Relaxed structures: SiC

In SiC, one Si atom in 14 was replaced by P, Ga or As. All runs used one cell of 28 atoms, in which the atoms and the lattice relaxed.

P substituting for Si in SiC (R-3m), 1 in 14, relaxed in PBE (VASP):
{"group": "R3", "cell": {"a": 8.146, "c": 16.025}, "sites": [["C", "3a", 0, 0, 0.7356], ["C", "3a", 0, 0, 0.8354], ["C", "9b", 0.0482, 0.2385, 0.4005], ["C", "9b", 0.0499, 0.2386, 0.5012], ["C", "9b", 0.1441, 0.7138, 0.7366], ["C", "9b", 0.1476, 0.7128, 0.8367], ["P", "3a", 0, 0, 0.2119], ["Si", "3a", 0, 0, 0.3602], ["Si", "9b", 0.0458, 0.2375, 0.8789], ["Si", "9b", 0.0471, 0.2377, 0.026], ["Si", "9b", 0.1422, 0.7125, 0.3599], ["Si", "9b", 0.1453, 0.7158, 0.2124]]}

Ga substituting for Si in SiC (R-3m), 1 in 14, relaxed in PBE (VASP):
{"group": "R3", "cell": {"a": 8.207, "c": 16.125}, "sites": [["C", "3a", 0, 0, 0.7362], ["C", "3a", 0, 0, 0.8351], ["C", "9b", 0.0453, 0.2379, 0.5031], ["C", "9b", 0.0474, 0.2382, 0.4046], ["C", "9b", 0.1341, 0.7167, 0.8326], ["C", "9b", 0.1419, 0.715, 0.7354], ["Ga", "3a", 0, 0, 0.2157], ["Si", "3a", 0, 0, 0.3622], ["Si", "9b", 0.0485, 0.2387, 0.0267], ["Si", "9b", 0.049, 0.2384, 0.8777], ["Si", "9b", 0.141, 0.713, 0.2109], ["Si", "9b", 0.1436, 0.7161, 0.3594]]}

As substituting for Si in SiC (R-3m), 1 in 14, relaxed in PBE (VASP):
{"group": "R3", "cell": {"a": 8.19, "c": 16.104}, "sites": [["As", "3a", 0, 0, 0.2158], ["C", "3a", 0, 0, 0.7352], ["C", "3a", 0, 0, 0.8351], ["C", "9b", 0.0471, 0.2381, 0.5022], ["C", "9b", 0.048, 0.2392, 0.4017], ["C", "9b", 0.1377, 0.7158, 0.8342], ["C", "9b", 0.1431, 0.7144, 0.7355], ["Si", "3a", 0, 0, 0.3657], ["Si", "9b", 0.0448, 0.2353, 0.8785], ["Si", "9b", 0.0477, 0.2379, 0.026], ["Si", "9b", 0.1431, 0.7137, 0.3594], ["Si", "9b", 0.1443, 0.7131, 0.212]]}
